Relaxed structures: MnFe3Ni

In MnFe3Ni, a fraction x of the Ni atoms was replaced by Co. Every composition used one cell of 15 atoms with 3 of these sites, and the atoms and the lattice relaxed.

Mn3Fe9CoNi2 (Cm), spin-polarized, relaxed in r2SCAN (doubtful):
{"group": "Cm", "cell": {"a": 4.553, "b": 7.817, "c": 10.457, "beta": 99.13}, "sites": [["Co", "2a", 0.2282, 0.5, 0.1909], ["Fe", "2a", 0.0391, 0.5, 0.6014], ["Fe", "2a", 0.3289, 0, 0.0053], ["Fe", "2a", 0.4341, 0.5, 0.8057], ["Fe", "4b", 0.0392, 0.1666, 0.6019], ["Fe", "4b", 0.3317, 0.3325, 0.0053], ["Fe", "4b", 0.4353, 0.1663, 0.8058], ["Mn", "2a", 0.1313, 0, 0.3928], ["Mn", "4b", 0.1329, 0.3337, 0.3929], ["Ni", "4b", 0.23, 0.1668, 0.196]]}

Mn3Fe9Co2Ni (Cm), spin-polarized, relaxed in r2SCAN (doubtful):
{"group": "Cm", "cell": {"a": 4.56, "b": 7.828, "c": 10.447, "beta": 99.16}, "sites": [["Co", "4b", 0.4378, 0.1667, 0.8086], ["Fe", "2a", 0.1274, 0, 0.3978], ["Fe", "2a", 0.2321, 0.5, 0.1932], ["Fe", "2a", 0.3332, 0, 0.9935], ["Fe", "4b", 0.1276, 0.3333, 0.3983], ["Fe", "4b", 0.233, 0.1668, 0.1932], ["Fe", "4b", 0.3356, 0.3341, 0.9937], ["Mn", "2a", 0.0336, 0.5, 0.6083], ["Mn", "4b", 0.0351, 0.167, 0.6084], ["Ni", "2a", 0.4354, 0.5, 0.8028]]}

MnFe3Co (Cm), spin-polarized, relaxed in PBEsol (doubtful):
{"group": "Cm", "cell": {"a": 4.187, "b": 2.416, "c": 10.021, "beta": 98.03}, "sites": [["Co", "2a", 0.0997, 0.5, 0.799], ["Fe", "2a", 0.0005, 0, 0.0014], ["Fe", "2a", 0.3006, 0.5, 0.4018], ["Fe", "2a", 0.3997, 0, 0.1994], ["Mn", "2a", 0.1995, 0, 0.5983]]}
